Computed properties of W2VSi6 (Fmmm)

This crystal was modelled from W2MoSi6 (Fmmm; itself made from WSi2 by substitution) by replacing Mo by V.

How was it computed?
PBE: plane-wave DFT (GPAW), gave the structure
SevenNet-0: machine-learned potential, relaxed for itself

Computing times, on virtual CPUs of a shared server
Method | k-points | One run
PBE (GPAW) | 8×8×8 | 2.7 min on 6 CPUs
SevenNet-0 | n/a | under 1 s on 1 CPU
One run is the wall time to compute the 9-atom cell from scratch, at fixed geometry with those k-points, plus any analysis of its bands, orbitals and charges, which differs between methods.

The density of states is a broadened average over interpolated bands, and can be 20% or more from the value at the Fermi level itself.

Where are the atoms?
{"space_group": "Fmmm (No. 69)", "abc_angstrom": [4.537, 7.863, 13.601], "angles": [90, 90, 90], "sites": [["Si", "16m", 0, 0.335, 0.1646], ["Si", "8h", 0, 0.1666, 0], ["V", "4b", 0, 0, 0.5], ["W", "8i", 0, 0, 0.1668]]}

What does the calculation predict?
Property | PBE | SevenNet-0
Formation energy (eV/atom) | −0.366 | −0.436
Volume per atom (Å³) | 13.48 | 13.42
Bulk modulus (GPa) | n/a | 219
Density of states at E_F (states/eV per atom) | 0.32 | n/a

It has no band gap in PBE, and the states at the Fermi level are mainly V d and W d.

What is known of its stability?
At 0 K, SevenNet-0 finds no imaginary vibration in a supercell of 72 atoms.